Relaxed structures: TaMo2

In TaMo2, every Mo atom was replaced by V or Co. Each began in the structure of TaMo2, and the atoms and the lattice relaxed within its symmetry.

TaV2 (Fd-3m), held on the lattice of TaMo2, relaxed in r2SCAN:
{"group": "Fd-3m", "origin": 2, "cell": {"a": 7.407}, "sites": [["Ta", "8a", 0.125, 0.125, 0.125], ["V", "16d", 0, 0, 0.5]]}

TaV2 (Fd-3m), held on the lattice of TaMo2, relaxed in PBEsol:
{"group": "Fd-3m", "origin": 2, "cell": {"a": 7.362}, "sites": [["Ta", "8a", 0.125, 0.125, 0.125], ["V", "16d", 0, 0, 0.5]]}
